Relaxed structures: Zn2SiO4

In Zn2SiO4, one Si atom in 8 was replaced by C or Ag. All runs used one cell of 56 atoms, in which the atoms and the lattice relaxed.

Zn2SiO4 (I-42d), relaxed in r2SCAN+D3(BJ):
{"group": "I-42d", "cell": {"a": 6.99, "c": 6.424}, "sites": [["O", "16e", 0.0142, 0.1937, 0.8582], ["Si", "4a", 0, 0, 0], ["Zn", "8d", 0.1566, 0.75, 0.625]]}

C substituting for Si in Zn2SiO4 (I-42d), 1 in 8, relaxed in HSE06:
{"group": "I-4", "cell": {"a": 9.907, "c": 12.779}, "sites": [["C", "2b", 0, 0, 0.5], ["O", "8g", 0.077, 0.0887, 0.5615], ["O", "8g", 0.0847, 0.6079, 0.3217], ["O", "8g", 0.0888, 0.1044, 0.0709], ["O", "8g", 0.0947, 0.5988, 0.8222], ["O", "8g", 0.1448, 0.1594, 0.8013], ["O", "8g", 0.1478, 0.661, 0.054], ["O", "8g", 0.1486, 0.6596, 0.5543], ["O", "8g", 0.1502, 0.1606, 0.3017], ["Si", "2a", 0, 0, 0], ["Si", "2c", 0, 0.5, 0.25], ["Si", "2d", 0, 0.5, 0.75], ["Si", "8g", 0.2483, 0.2485, 0.8732], ["Zn", "8g", 0.0413, 0.2868, 0.5591], ["Zn", "8g", 0.0418, 0.8038, 0.317], ["Zn", "8g", 0.0456, 0.2976, 0.0642], ["Zn", "8g", 0.0473, 0.7911, 0.8156]]}

C substituting for Si in Zn2SiO4 (I-42d), 1 in 8, relaxed in PBEsol:
{"group": "I-4", "cell": {"a": 9.894, "c": 12.684}, "sites": [["C", "2b", 0, 0, 0.5], ["O", "8g", 0.0777, 0.0896, 0.5618], ["O", "8g", 0.0857, 0.6092, 0.3219], ["O", "8g", 0.09, 0.1055, 0.071], ["O", "8g", 0.0962, 0.5995, 0.8224], ["O", "8g", 0.1436, 0.158, 0.801], ["O", "8g", 0.1468, 0.66, 0.0536], ["O", "8g", 0.1476, 0.6582, 0.5543], ["O", "8g", 0.1493, 0.1596, 0.3014], ["Si", "2a", 0, 0, 0], ["Si", "2c", 0, 0.5, 0.25], ["Si", "2d", 0, 0.5, 0.75], ["Si", "8g", 0.2481, 0.2484, 0.8731], ["Zn", "8g", 0.041, 0.2862, 0.5591], ["Zn", "8g", 0.0415, 0.8037, 0.3173], ["Zn", "8g", 0.0452, 0.2972, 0.0644], ["Zn", "8g", 0.0469, 0.7904, 0.8158]]}

C substituting for Si in Zn2SiO4 (I-42d), 1 in 8, relaxed in r2SCAN:
{"group": "I-4", "cell": {"a": 9.886, "c": 12.716}, "sites": [["C", "2b", 0, 0, 0.5], ["O", "8g", 0.0778, 0.0893, 0.5618], ["O", "8g", 0.0852, 0.6084, 0.3216], ["O", "8g", 0.0894, 0.1048, 0.0709], ["O", "8g", 0.0954, 0.599, 0.8222], ["O", "8g", 0.1444, 0.1587, 0.8014], ["O", "8g", 0.1474, 0.6605, 0.0538], ["O", "8g", 0.1482, 0.6589, 0.5543], ["O", "8g", 0.1498, 0.16, 0.3017], ["Si", "2a", 0, 0, 0], ["Si", "2c", 0, 0.5, 0.25], ["Si", "2d", 0, 0.5, 0.75], ["Si", "8g", 0.2483, 0.2485, 0.8732], ["Zn", "8g", 0.0413, 0.2866, 0.5592], ["Zn", "8g", 0.0419, 0.8038, 0.317], ["Zn", "8g", 0.0455, 0.2975, 0.0643], ["Zn", "8g", 0.0472, 0.7908, 0.8157]]}

C substituting for Si in Zn2SiO4 (I-42d), 1 in 8, relaxed in r2SCAN+D3(BJ):
{"group": "I-4", "cell": {"a": 9.855, "c": 12.678}, "sites": [["C", "2b", 0, 0, 0.5], ["O", "8g", 0.0785, 0.0892, 0.5617], ["O", "8g", 0.0858, 0.6085, 0.3215], ["O", "8g", 0.0902, 0.1048, 0.0707], ["O", "8g", 0.0963, 0.5988, 0.822], ["O", "8g", 0.1444, 0.1578, 0.8016], ["O", "8g", 0.1476, 0.6597, 0.0539], ["O", "8g", 0.1483, 0.658, 0.5545], ["O", "8g", 0.15, 0.1592, 0.3018], ["Si", "2a", 0, 0, 0], ["Si", "2c", 0, 0.5, 0.25], ["Si", "2d", 0, 0.5, 0.75], ["Si", "8g", 0.2483, 0.2485, 0.8732], ["Zn", "8g", 0.041, 0.2862, 0.5593], ["Zn", "8g", 0.0417, 0.8036, 0.3171], ["Zn", "8g", 0.0452, 0.2972, 0.0644], ["Zn", "8g", 0.0469, 0.7904, 0.8158]]}

Ag substituting for Si in Zn2SiO4 (I-42d), 1 in 8, spin-polarized, relaxed in HSE06:
{"group": "I-4", "cell": {"a": 9.975, "c": 13.119}, "sites": [["Ag", "2b", 0, 0, 0.5], ["O", "8g", 0.0826, 0.6067, 0.8205], ["O", "8g", 0.0889, 0.1019, 0.0713], ["O", "8g", 0.0928, 0.5993, 0.3195], ["O", "8g", 0.1138, 0.1274, 0.5816], ["O", "8g", 0.1445, 0.6606, 0.0551], ["O", "8g", 0.145, 0.1602, 0.3066], ["O", "8g", 0.1465, 0.661, 0.554], ["O", "8g", 0.1484, 0.1618, 0.8072], ["Si", "2a", 0, 0, 0], ["Si", "2c", 0, 0.5, 0.25], ["Si", "2d", 0, 0.5, 0.75], ["Si", "8g", 0.2486, 0.2494, 0.3769], ["Zn", "8g", 0.0453, 0.7999, 0.8104], ["Zn", "8g", 0.0466, 0.7902, 0.3056], ["Zn", "8g", 0.0476, 0.3081, 0.5633], ["Zn", "8g", 0.0488, 0.2951, 0.0624]]}

Ag substituting for Si in Zn2SiO4 (I-42d), 1 in 8, spin-polarized, relaxed in PBEsol:
{"group": "I-4", "cell": {"a": 9.947, "c": 13.042}, "sites": [["Ag", "2b", 0, 0, 0.5], ["O", "8g", 0.083, 0.6083, 0.8208], ["O", "8g", 0.0902, 0.1031, 0.0713], ["O", "8g", 0.0942, 0.6004, 0.3196], ["O", "8g", 0.1157, 0.1288, 0.5806], ["O", "8g", 0.1429, 0.1589, 0.3064], ["O", "8g", 0.1431, 0.6588, 0.0552], ["O", "8g", 0.1449, 0.6608, 0.5536], ["O", "8g", 0.1475, 0.161, 0.8071], ["Si", "2a", 0, 0, 0], ["Si", "2c", 0, 0.5, 0.25], ["Si", "2d", 0, 0.5, 0.75], ["Si", "8g", 0.2478, 0.2491, 0.3769], ["Zn", "8g", 0.0454, 0.8007, 0.8102], ["Zn", "8g", 0.0482, 0.7906, 0.307], ["Zn", "8g", 0.0484, 0.307, 0.5639], ["Zn", "8g", 0.0488, 0.2952, 0.0622]]}

Ag substituting for Si in Zn2SiO4 (I-42d), 1 in 8, spin-polarized, relaxed in r2SCAN:
{"group": "I-4", "cell": {"a": 9.937, "c": 13.078}, "sites": [["Ag", "2b", 0, 0, 0.5], ["O", "8g", 0.0831, 0.6074, 0.8204], ["O", "8g", 0.0899, 0.1023, 0.0711], ["O", "8g", 0.0938, 0.5996, 0.3193], ["O", "8g", 0.1159, 0.1289, 0.5812], ["O", "8g", 0.1439, 0.6595, 0.0554], ["O", "8g", 0.144, 0.1591, 0.3069], ["O", "8g", 0.1458, 0.6604, 0.5541], ["O", "8g", 0.1481, 0.1612, 0.8073], ["Si", "2a", 0, 0, 0], ["Si", "2c", 0, 0.5, 0.25], ["Si", "2d", 0, 0.5, 0.75], ["Si", "8g", 0.2482, 0.2492, 0.377], ["Zn", "8g", 0.0455, 0.8005, 0.8102], ["Zn", "8g", 0.0476, 0.7906, 0.3064], ["Zn", "8g", 0.0482, 0.3078, 0.5635], ["Zn", "8g", 0.0491, 0.2953, 0.0623]]}

Ag substituting for Si in Zn2SiO4 (I-42d), 1 in 8, spin-polarized, relaxed in r2SCAN+D3(BJ):
{"group": "I-4", "cell": {"a": 9.9, "c": 13.042}, "sites": [["Ag", "2b", 0, 0, 0.5], ["O", "8g", 0.0843, 0.6073, 0.8202], ["O", "8g", 0.0908, 0.1021, 0.071], ["O", "8g", 0.0949, 0.5995, 0.319], ["O", "8g", 0.1181, 0.1289, 0.5798], ["O", "8g", 0.144, 0.1576, 0.3074], ["O", "8g", 0.144, 0.6585, 0.0558], ["O", "8g", 0.146, 0.659, 0.5545], ["O", "8g", 0.1483, 0.1605, 0.8072], ["Si", "2a", 0, 0, 0], ["Si", "2c", 0, 0.5, 0.25], ["Si", "2d", 0, 0.5, 0.75], ["Si", "8g", 0.2483, 0.2491, 0.3769], ["Zn", "8g", 0.0453, 0.8002, 0.8102], ["Zn", "8g", 0.0473, 0.7904, 0.3066], ["Zn", "8g", 0.0478, 0.3073, 0.5633], ["Zn", "8g", 0.0488, 0.2951, 0.0623]]}
